Cubic SnTiF6 from first principles

The starting structure is a calculated one, made by putting other elements into a structure from the Materials Project or the Crystallography Open Database and relaxing it with the learned potential PET-OMat.

Structure relaxed by r2SCAN in the program VASP. Also run on that structure: the hybrid HSE06 (VASP). Relaxed separately: PBEsol (GPAW).

Computing times, on virtual CPUs of a shared Intel Xeon server
Method | k-points | One run
r2SCAN (VASP) | 7×7×7 | not given
PBEsol (GPAW) | 7×7×7 | 2.5 min on 2 CPUs
r2SCAN+SOC (VASP) | 7×7×7 | not given
rSCAN (GPAW) | 7×7×7 | 9.5 min on 8 CPUs
MGGAC (VASP) | 7×7×7 | not given
B3LYP (VASP) | 4×4×4 | not given
HSE06 (VASP) | 6×6×6 | not given
HSE06+BSE (VASP) | 6×6×6 | not given
One run is the wall time to compute the 8-atom cell from scratch, at fixed geometry with those k-points, plus any analysis of its bands, orbitals and charges, which differs between methods. HSE06 (VASP) takes its exact exchange from every second k-point along each axis. The time of a method with +BSE in its name includes its semilocal bands and screening, but not the run whose gap it borrows.

A machine-learned potential finds that this structure, once disturbed, distorts and gains at least 6 meV per atom. Optical values are for the mean permittivity over polarisations, from direct transitions, broadened by 0.1 eV or more, and lack excitons, local fields and phonons. They have a k-mesh of their own (12×12×12), which can leave them a few per cent off. For HSE06 they come from the transitions of r2SCAN, all moved by the difference between the direct gaps, which can jump by a few tenths of an eV where that gap changes its k-point or its bands. The onset of absorption is not the band gap. In tests on known crystals, it was typically 23% too low in PBEsol and 8% too low in r2SCAN, but 9% too high with the hybrid HSE06. In tests on transparent crystals, the index at 589 nm was typically 11% too high in PBEsol and 6% too high in r2SCAN, and 3 or 4% off with the hybrid HSE06.

data_SnTiF6
_symmetry_space_group_name_H-M 'Fm-3m'
_symmetry_Int_Tables_number 225
_cell_length_a 8.525
_cell_length_b 8.525
_cell_length_c 8.525
_cell_angle_alpha 90
_cell_angle_beta 90
_cell_angle_gamma 90
loop_
_atom_site_label
_atom_site_fract_x
_atom_site_fract_y
_atom_site_fract_z
F1 0 0 0.2206
Ti1 0 0 0
Sn1 0 0 0.5

Ti has 6 F at 1.88 Å; Sn has 6 F at 2.38 Å.

Property | r2SCAN | HSE06 | PBEsol
Band gap (eV) | 2.73 | 3.80 | 2.50
Formation energy (eV/atom) | −3.175 | n/a | −2.962
Volume per atom (Å³) | 19.36 | n/a | 19.15
Onset of strong absorption (10 per μm), in eV | 4.47 | 5.51 | 4.25
Reflectance at 589 nm (%) | 7.0 | 5.7 | 7.9
Refractive index at 589 nm | 1.72 | 1.63 | 1.78

In r2SCAN the gap is direct; the valence edge is mainly Sn s and F p; the conduction edge is mainly Ti d. Excitons were added by the Bethe-Salpeter equation (HSE06+BSE, in VASP), on r2SCAN bands moved rigidly to the gap of HSE06. In tests, such excitons' binding energies lay 10 to 90% above those of published calculations. The ions are held still. In a polar crystal their screening weakens the real binding, at times severalfold if it is well under 1 eV. In HSE06+BSE, the lowest direct exciton's binding energy is 1.20 eV. The binding energy counts from the smallest direct gap, and that exciton is dark or weak.

At 0 K, local-orbital LDA in the program SIESTA finds it unstable, with imaginary vibration at the zone centre (down to 46i cm⁻¹).